Relaxed structures: CaFeSi2O6

The amount of N in CaFeSi2O6 was varied, by putting it in place of one O atom (site 1 of 3) in cells of 40 and 20 atoms. In each cell the atoms and the lattice relaxed.

CaFeSi2O6 (C2/c), spin-polarized, relaxed in PBEsol (VASP):
{"group": "C2/c", "cell": {"a": 9.937, "b": 8.839, "c": 5.182, "beta": 103.8}, "sites": [["Ca", "4e", 0, 0.3034, 0.75], ["Fe", "4e", 0, 0.0803, 0.25], ["O", "8f", 0.1218, 0.0952, 0.6538], ["O", "8f", 0.134, 0.2463, 0.1715], ["O", "8f", 0.1481, 0.4771, 0.5127], ["Si", "8f", 0.2108, 0.4028, 0.2677]]}

N substituting for O (site 1 of 3) in CaFeSi2O6 (C2/c), 4.17% N, spin-polarized, relaxed in PBEsol (VASP):
40
Lattice="3.455 -4.374 5.1579 3.4851 4.4579 5.2114 -6.4288 4.4234 4.8344" pbc="T T T"
Fe -0.391 0.761 1.423
N 0.189 0.853 3.291
Si 1.772 0.898 3.762
Ca -1.127 2.686 3.787
O 2.484 2.256 4.277
O -2.934 4.247 4.919
O 2.048 -0.15 5.1
O -5.481 3.656 5.604
O -0.532 -0.78 5.788
O -0.456 2.215 5.972
Si -3.937 3.614 6.107
Si 1.022 -0.796 6.245
Fe -1.882 0.766 6.292
Ca 3.137 1.783 6.432
Si 0.205 3.589 6.455
O -3.357 2.194 6.596
O 1.606 -2.213 6.733
O 1.758 3.586 6.895
O -3.636 4.632 7.42
O 1.262 0.223 7.577
O -0.756 4.29 7.632
O 4.197 -0.148 7.794
O -1.255 0.899 8.305
O -1.118 6.723 8.425
O 3.844 2.28 8.616
Si 0.301 0.918 8.763
Ca -2.648 2.718 8.773
Fe 2.452 3.826 8.884
Si -0.528 5.322 8.949
Si 4.454 0.884 9.113
O 0.94 2.298 9.259
O 1.004 5.294 9.447
O 6.004 0.838 9.588
O -1.525 4.685 10.129
O 3.445 0.243 10.288
O -1.89 2.241 10.888
Ca 1.64 1.799 11.393
Si -1.28 3.619 11.422
O 0.28 3.645 11.868
Fe 0.914 3.751 13.866

N substituting for O (site 1 of 3) in CaFeSi2O6 (C2/c), 8.33% N, spin-polarized, relaxed in PBEsol (VASP):
20
Lattice="-1.5156 0.0182 5.0222 4.923 -4.3803 0.1345 4.9781 4.4422 0.1841" pbc="T T T"
O 6.401 0.217 0.252
O 0.932 -0.748 0.766
O 5.973 -2.191 1.06
Si 2.486 -0.777 1.247
Ca 4.636 1.765 1.377
Fe 4.516 -3.595 1.553
Si 6.615 -0.82 1.572
O 3.037 -2.224 1.707
O 8.174 -0.804 2.018
O 2.768 0.198 2.596
O 5.664 -0.131 2.76
N 0.165 0.831 3.272
O 5.299 2.279 3.6
Si 1.749 0.907 3.764
Fe 3.923 3.76 3.846
Ca 3.74 -1.712 3.94
Si 5.892 0.87 4.101
O 2.45 2.272 4.268
O 7.432 0.83 4.592
O 2.002 -0.126 5.118
